Crystal record: AuBiH4 (Cmmm)

This crystal was modelled from AuBiF4 (Cmmm; itself made from MgF2 by substitution) by replacing F by H.

The geometry is from PBE+D3(BJ) (GPAW, 600 eV cutoff) under symmetry constraints.

Computing times, on virtual CPUs of a shared server
Method | k-points | One run
PBE+D3(BJ) (GPAW) | 6×6×9 | 91 s on 2 CPUs
One run is the wall time to compute the 6-atom cell from scratch, at fixed geometry with those k-points, plus any analysis of its bands, orbitals and charges, which differs between methods.

A machine-learned potential finds that this structure, once disturbed, distorts and gains at least 139 meV per atom. The density of states is a broadened average over interpolated bands, and can be 20% or more from the value at the Fermi level itself.

The crystal is orthorhombic (Cmmm). Its primitive cell in JSON:
{"lattice_angstrom": [[3.3081, -3.6618, 0.0], [3.3081, 3.6618, 0.0], [0.0, 0.0, 3.1519]], "species": ["H", "H", "H", "H", "Au", "Bi"], "fractional": [[0.2358, 0.7642, 0.0], [0.8292, 0.8292, 0.5], [0.7642, 0.2358, 0.0], [0.1708, 0.1708, 0.5], [0.0, 0.0, 0.0], [0.5, 0.5, 0.5]]}

Formation energy (eV/atom): PBE+D3(BJ) gives 0.458
Volume per atom (Å³): PBE+D3(BJ) gives 12.73
Density of states at E_F (states/eV per atom): PBE+D3(BJ) gives 0.22

It has no band gap in PBE+D3(BJ).

In PBE+D3(BJ) it is unstable against its elements.